Mg6NiGa2 (P-62m)

Mg6NiGa2 was derived from Mg6CuGa2 (P-62m) by replacing Cu by Ni.

The geometry is from r2SCAN (our DFT code, 500 eV cutoff) under symmetry constraints. Values from the hybrid HSE06 (our DFT code), PBEsol (our DFT code) and the machine-learned potential SevenNet-l3i5 follow a separate relaxation.

Computing times, on virtual CPUs of a shared AMD EPYC server
Method | k-points | One run
r2SCAN (our DFT code) | 5×5×10 | 57 s on 1 CPU
PBEsol (our DFT code) | 5×5×10 | 33 s on 1 CPU
MS2 (GPAW) | 5×5×10 | not given
MS1 (VASP) | 5×5×10 | not given
HSE06 (our DFT code) | 5×5×10 | 89 s on 6 CPUs
SevenNet-l3i5 | n/a | under 1 s on 1 CPU
One run is the wall time to compute the 9-atom cell from scratch, at fixed geometry with those k-points, plus any analysis of its bands, orbitals and charges, which differs between methods.

The properties listed below are for a state with no moment on Ni. HSE06 tends to make a metal's bands too wide and its moments too large, so a GGA is often nearer to measurement. The density of states is a broadened average over interpolated bands, and can be 20% or more from the value at the Fermi level itself.

The crystal is hexagonal (P-62m). Its primitive cell in POSCAR format:
Mg6NiGa2
1.0
7.7042 0 0
-3.8521 6.672 0
0 0 3.2552
Mg Ni Ga
6 1 2
Direct
0 0.621 0
0.621 0 0
0.379 0.379 0
0 0.2588 0.5
0.2588 0 0.5
0.7412 0.7412 0.5
0 0 0
0.6667 0.3333 0.5
0.3333 0.6667 0.5

Formation energy (eV/atom): r2SCAN gives −0.136, HSE06 gives −0.151, PBEsol gives −0.142, SevenNet-l3i5 gives −0.150
Volume per atom (Å³): r2SCAN gives 18.59, HSE06 gives 18.92, PBEsol gives 18.53, SevenNet-l3i5 gives 18.93
Bulk modulus (GPa): r2SCAN gives 55, HSE06 gives 51, PBEsol gives 52, SevenNet-l3i5 gives 51
Density of states at E_F (states/eV per atom): r2SCAN gives 0.35, HSE06 gives 0.31, PBEsol gives 0.37
Shear modulus (GPa): r2SCAN gives 31, HSE06 gives 28, PBEsol gives 29, SevenNet-l3i5 gives 16
Debye temperature from elasticity (K): r2SCAN gives 374, HSE06 gives 358, PBEsol gives 362, SevenNet-l3i5 gives 274

It has no band gap in r2SCAN. It has none in HSE06 either. With 7×7×13 k-points in place of 5×5×10, r2SCAN gives a density of states at E_F of 0.38 states/eV per atom.

At 0 K, PBEsol finds no imaginary vibration at the zone centre, though SevenNet-l3i5 finds a vibration that is very soft or unstable.